Relaxed structures: TaMn4Ru

In TaMn4Ru, one Ru atom in 4 was replaced by Ni, Cu or Ag. All runs used one cell of 24 atoms, in which the atoms and the lattice relaxed.

TaMn4Ru (F-43m), relaxed in PBEsol (Quantum ESPRESSO):
{"group": "F-43m", "cell": {"a": 6.601}, "sites": [["Mn", "16e", 0.1256, 0.1256, 0.6256], ["Ru", "4c", 0.25, 0.25, 0.25], ["Ta", "4a", 0, 0, 0]]}

Ni substituting for Ru in TaMn4Ru (F-43m), 1 in 4, relaxed in r2SCAN (VASP):
{"group": "P-43m", "cell": {"a": 6.618}, "sites": [["Mn", "4e", 0.3753, 0.3753, 0.3753], ["Mn", "12i", 0.1247, 0.1247, 0.3713], ["Ni", "1a", 0, 0, 0], ["Ru", "3c", 0, 0.5, 0.5], ["Ta", "4e", 0.2489, 0.2489, 0.7511]]}

Ni substituting for Ru in TaMn4Ru (F-43m), 1 in 4, relaxed in PBEsol (Quantum ESPRESSO):
{"group": "P-43m", "cell": {"a": 6.587}, "sites": [["Mn", "4e", 0.375, 0.375, 0.375], ["Mn", "12i", 0.1249, 0.1249, 0.3713], ["Ni", "1a", 0, 0, 0], ["Ru", "3c", 0, 0.5, 0.5], ["Ta", "4e", 0.249, 0.249, 0.751]]}

Cu substituting for Ru in TaMn4Ru (F-43m), 1 in 4, relaxed in r2SCAN (VASP):
{"group": "P-43m", "cell": {"a": 6.627}, "sites": [["Cu", "1a", 0, 0, 0], ["Mn", "4e", 0.3751, 0.3751, 0.3751], ["Mn", "12i", 0.1255, 0.1255, 0.3718], ["Ru", "3c", 0, 0.5, 0.5], ["Ta", "4e", 0.2496, 0.2496, 0.7504]]}

Cu substituting for Ru in TaMn4Ru (F-43m), 1 in 4, relaxed in PBEsol (Quantum ESPRESSO):
{"group": "P-43m", "cell": {"a": 6.595}, "sites": [["Cu", "1a", 0, 0, 0], ["Mn", "4e", 0.3747, 0.3747, 0.3747], ["Mn", "12i", 0.1256, 0.1256, 0.3719], ["Ru", "3c", 0, 0.5, 0.5], ["Ta", "4e", 0.2497, 0.2497, 0.7503]]}

Ag substituting for Ru in TaMn4Ru (F-43m), 1 in 4, relaxed in r2SCAN (VASP):
{"group": "P-43m", "cell": {"a": 6.654}, "sites": [["Ag", "1a", 0, 0, 0], ["Mn", "4e", 0.3754, 0.3754, 0.3754], ["Mn", "12i", 0.127, 0.127, 0.3751], ["Ru", "3c", 0, 0.5, 0.5], ["Ta", "4e", 0.2513, 0.2513, 0.7487]]}

Ag substituting for Ru in TaMn4Ru (F-43m), 1 in 4, relaxed in PBEsol (Quantum ESPRESSO):
{"group": "P-43m", "cell": {"a": 6.621}, "sites": [["Ag", "1a", 0, 0, 0], ["Mn", "4e", 0.375, 0.375, 0.375], ["Mn", "12i", 0.1271, 0.1271, 0.3751], ["Ru", "3c", 0, 0.5, 0.5], ["Ta", "4e", 0.2513, 0.2513, 0.7487]]}
